Monoclinic WHf3S5Se3 from first principles

WHf3S5Se3 was derived from WMo3S5Se3 (Pm; itself made from MoS2 by substitution) by replacing Mo by Hf.

Our DFT code relaxed the cell in PBE+D3(BJ), with our DFT code's soft PAW datasets, plane waves to 420 eV, Gaussian smearing of 0.1 eV. That geometry also served for r2SCAN (VASP).

Computing times, on virtual CPUs of a shared Intel Xeon (Granite Rapids) server
Method | k-points | One run
PBE+D3(BJ) (our DFT code) | 5×9×3 | 2.9 min on 2 CPUs
r2SCAN (VASP) | 5×9×3 | not given
One run is the wall time to compute the 12-atom cell from scratch, at fixed geometry with those k-points, plus any analysis of its bands, orbitals and charges, which differs between methods.

The density of states is a broadened average over interpolated bands, and can be 20% or more from the value at the Fermi level itself. The formation energy's elemental references include the S8 molecule.

Property | PBE+D3(BJ) | r2SCAN
Formation energy (eV/atom) | −1.147 | n/a
Volume per atom (Å³) | 21.26 | n/a
Density of states within 0.4 eV of E_F (states/eV per atom) | 0.38 | 0.30

It has no band gap in PBE+D3(BJ), and the states at the Fermi level are mainly W d and Hf d.

The crystal is monoclinic (Pm). Its primitive cell in extended XYZ format, in Å:
12
Lattice="0 6.033 0.0416 3.4469 0 0 0 -0.1917 -12.2698" pbc="T T T"
S 1.723 1.858 -7.583
S 0 0.878 -4.696
S 1.723 1.873 -10.753
S 0 0.894 -1.558
S 1.723 4.071 -4.539
Se 0 4.88 -7.423
Se 0 4.891 -10.855
Se 1.723 4.058 -1.436
Hf 1.723 1.878 -3.132
Hf 0 0.882 -9.179
Hf 1.723 3.843 -9.136
W 0 5.04 -3.08